Trigonal Sc4Ru2PdGa from first principles

The starting structure is a calculated one from the Alexandria database (agm004791705).

Our DFT code relaxed the cell in r2SCAN, with our DFT code's soft PAW datasets, plane waves to 500 eV, Gaussian smearing of 0.1 eV. That geometry also served for the hybrid HSE06 (our DFT code). A copy was also relaxed with PBEsol (our DFT code) and the machine-learned potential PET-OMAD-S.

Computing times, on virtual CPUs of a shared AMD EPYC server
Method | k-points | One run
r2SCAN (our DFT code) | 10×10×10 | 87 s on 1 CPU
r2SCAN (VASP) | 10×10×10 | not given
PBEsol (our DFT code) | 10×10×10 | 63 s on 1 CPU
r2SCAN (our DFT code, second run) | 10×10×10 | 74 s on 1 CPU
HSE06 (our DFT code) | 10×10×10 | 52 s on 16 CPUs
HSEsol (our DFT code) | 10×10×10 | 75 s on 16 CPUs
PET-OMAD-S | n/a | under 1 s on 1 CPU
One run is the wall time to compute the 8-atom cell from scratch, at fixed geometry with those k-points, plus any analysis of its bands, orbitals and charges, which differs between methods.

HSE06 tends to make a metal's bands too wide and its moments too large, so a GGA is often nearer to measurement. The density of states is a broadened average over interpolated bands, and can be 20% or more from the value at the Fermi level itself.

Property | r2SCAN | HSE06 | PBEsol | PET-OMAD-S
Formation energy (eV/atom) | −0.739 | n/a | −0.676 | −0.683
Volume per atom (Å³) | 17.14 | n/a | 16.72 | 16.73
Bulk modulus (GPa) | n/a | n/a | 134 | 123
Density of states at E_F (states/eV per atom) | 0.41 | 0.30 | 0.46 | n/a
Shear modulus (GPa) | n/a | n/a | 48 | 46
Debye temperature from elasticity (K) | n/a | n/a | 343 | 337

It has no band gap in r2SCAN, and the states at the Fermi level are mainly Sc d and Ru d. It has none in HSE06 or HSEsol either.

At 0 K, PBEsol finds no imaginary vibration at the zone centre.

The crystal is trigonal (R-3m). Its primitive cell in JSON:
{"lattice_angstrom": [[-4.5837, 0.0, 0.0], [-2.2918, -3.9696, 0.0], [2.2918, 1.3232, 7.537]], "species": ["Sc", "Sc", "Sc", "Sc", "Ga", "Ru", "Ru", "Pd"], "fractional": [[0.1234, 0.1234, 0.3701], [0.8766, 0.8766, 0.6299], [0.374, 0.374, 0.122], [0.626, 0.626, 0.878], [0.5, 0.5, 0.5], [0.2488, 0.2488, 0.7463], [0.7512, 0.7512, 0.2537], [0.0, 0.0, 0.0]]}